Relaxed structures: MgSe

In MgSe, a fraction x of the Se atoms was replaced by O. Every composition used one cell of 12 atoms with 6 of these sites, and the atoms and the lattice relaxed.

MgSe (P63mc), relaxed in BLYP (SIESTA):
{"group": "P6_3mc", "cell": {"a": 4.316, "c": 6.979}, "sites": [["Mg", "2b", "1/3", "2/3", 0.4999], ["Se", "2b", "1/3", "2/3", 0.1217]]}

Mg6Se5O (P31m), relaxed in PBEsol (VASP):
{"group": "P31m", "cell": {"a": 7.027, "c": 6.441}, "sites": [["Mg", "1a", 0, 0, 0.93], ["Mg", "2b", "1/3", "2/3", 0.0106], ["Mg", "3c", 0, 0.7229, 0.522], ["O", "1a", 0, 0, 0.6191], ["Se", "2b", "1/3", "2/3", 0.6124], ["Se", "3c", 0, 0.6865, 0.1228]]}

Mg6Se5O (P31m), relaxed in r2SCAN-L (VASP):
{"group": "P31m", "cell": {"a": 6.991, "c": 6.463}, "sites": [["Mg", "1a", 0, 0, 0.0707], ["Mg", "2b", "1/3", "2/3", 0.9898], ["Mg", "3c", 0, 0.278, 0.4801], ["O", "1a", 0, 0, 0.3808], ["Se", "2b", "1/3", "2/3", 0.3846], ["Se", "3c", 0, 0.3137, 0.8765]]}

Mg6Se5O (P31m), relaxed in BLYP (SIESTA):
{"group": "P31m", "cell": {"a": 7.184, "c": 6.636}, "sites": [["Mg", "1a", 0, 0, 0.931], ["Mg", "2b", "1/3", "2/3", 0.0108], ["Mg", "3c", 0, 0.7211, 0.5188], ["O", "1a", 0, 0, 0.6199], ["Se", "2b", "1/3", "2/3", 0.6167], ["Se", "3c", 0, 0.6856, 0.1224]]}

Mg3SeO2 (Cmc21), relaxed in PBEsol (VASP):
{"group": "Cmc2_1", "cell": {"a": 10.865, "b": 6.06, "c": 5.54}, "sites": [["Mg", "4a", 0, 0.2535, 0.9103], ["Mg", "8b", 0.2044, 0.1298, 0.5319], ["O", "8b", 0.1787, 0.1631, 0.884], ["Se", "4a", 0, 0.3054, 0.3932]]}

Mg3SeO2 (Cmc21), relaxed in r2SCAN-L (VASP):
{"group": "Cmc2_1", "cell": {"a": 10.842, "b": 6.053, "c": 5.517}, "sites": [["Mg", "4a", 0, 0.2549, 0.5868], ["Mg", "8b", 0.2029, 0.1324, 0.9699], ["O", "8b", 0.1787, 0.1618, 0.6157], ["Se", "4a", 0, 0.3059, 0.1068]]}

Mg3SeO2 (Cmc21), relaxed in BLYP (SIESTA):
{"group": "Cmc2_1", "cell": {"a": 11.082, "b": 6.227, "c": 5.676}, "sites": [["Mg", "4a", 0, 0.2593, 0.9167], ["Mg", "8b", 0.2023, 0.1329, 0.5298], ["O", "8b", 0.1784, 0.1613, 0.8835], ["Se", "4a", 0, 0.3074, 0.392]]}

Mg6SeO5 (P31m), relaxed in r2SCAN (VASP):
{"group": "P31m", "cell": {"a": 5.903, "c": 5.362}, "sites": [["Mg", "1a", 0, 0, 0.4022], ["Mg", "2b", "1/3", "2/3", 0.511], ["Mg", "3c", 0, 0.5933, 0.0174], ["O", "2b", "1/3", "2/3", 0.8821], ["O", "3c", 0, 0.6438, 0.3811], ["Se", "1a", 0, 0, 0.8865]]}

Mg6SeO5 (P31m), relaxed in PBEsol (VASP):
{"group": "P31m", "cell": {"a": 5.911, "c": 5.381}, "sites": [["Mg", "1a", 0, 0, 0.5991], ["Mg", "2b", "1/3", "2/3", 0.4886], ["Mg", "3c", 0, 0.4079, 0.9819], ["O", "2b", "1/3", "2/3", 0.1185], ["O", "3c", 0, 0.3555, 0.6186], ["Se", "1a", 0, 0, 0.1146]]}

Mg6SeO5 (P31m), relaxed in r2SCAN-L (VASP):
{"group": "P31m", "cell": {"a": 5.894, "c": 5.356}, "sites": [["Mg", "1a", 0, 0, 0.4016], ["Mg", "2b", "1/3", "2/3", 0.5112], ["Mg", "3c", 0, 0.5942, 0.0177], ["O", "2b", "1/3", "2/3", 0.882], ["O", "3c", 0, 0.644, 0.3814], ["Se", "1a", 0, 0, 0.8854]]}

Mg6SeO5 (P31m), relaxed in BLYP (SIESTA):
{"group": "P31m", "cell": {"a": 6.053, "c": 5.495}, "sites": [["Mg", "1a", 0, 0, 0.595], ["Mg", "2b", "1/3", "2/3", 0.4891], ["Mg", "3c", 0, 0.596, 0.9833], ["O", "2b", "1/3", "2/3", 0.1168], ["O", "3c", 0, 0.6443, 0.6196], ["Se", "1a", 0, 0, 0.1139]]}

MgO (P63mc), relaxed in r2SCAN-L (VASP):
{"group": "P6_3mc", "cell": {"a": 3.277, "c": 5.031}, "sites": [["Mg", "2b", "1/3", "2/3", 0.5079], ["O", "2b", "1/3", "2/3", 0.1137]]}

MgO (P63mc), relaxed in BLYP (SIESTA):
{"group": "P6_3mc", "cell": {"a": 3.356, "c": 5.192}, "sites": [["Mg", "2b", "1/3", "2/3", 0.5066], ["O", "2b", "1/3", "2/3", 0.115]]}
